Relaxed structures: GeSn2Zn3O6

In GeSn2Zn3O6 at 6 GPa, every Zn atom was replaced by Mg or Cu. Each began in the structure of GeSn2Zn3O6, and the atoms and the lattice relaxed at 6 GPa within its symmetry.

GeSn2Mg3O6 (Pmm2), at 6 GPa, relaxed in PBE+D3(BJ) (VASP):
{"group": "Pmm2", "cell": {"a": 3.213, "b": 11.041, "c": 4.426}, "sites": [["Ge", "1b", 0, 0.5, 0.363], ["Mg", "1c", 0.5, 0, 0.8493], ["Mg", "2g", 0, 0.1457, 0.3408], ["O", "1a", 0, 0, 0.0957], ["O", "1d", 0.5, 0.5, 0.0911], ["O", "2g", 0, 0.2878, 0.0802], ["O", "2h", 0.5, 0.1439, 0.5929], ["Sn", "2h", 0.5, 0.3309, 0.7865]]}

GeSn2Cu3O6 (Pmm2), at 6 GPa, spin-polarized, relaxed in PBE+D3(BJ) (VASP):
{"group": "Pmm2", "cell": {"a": 3.158, "b": 10.966, "c": 4.289}, "sites": [["Cu", "1c", 0.5, 0, 0.746], ["Cu", "2g", 0, 0.1222, 0.3249], ["Ge", "1b", 0, 0.5, 0.4187], ["O", "1a", 0, 0, 0.019], ["O", "1d", 0.5, 0.5, 0.1384], ["O", "2g", 0, 0.2905, 0.1078], ["O", "2h", 0.5, 0.1646, 0.5919], ["Sn", "2h", 0.5, 0.3303, 0.8144]]}
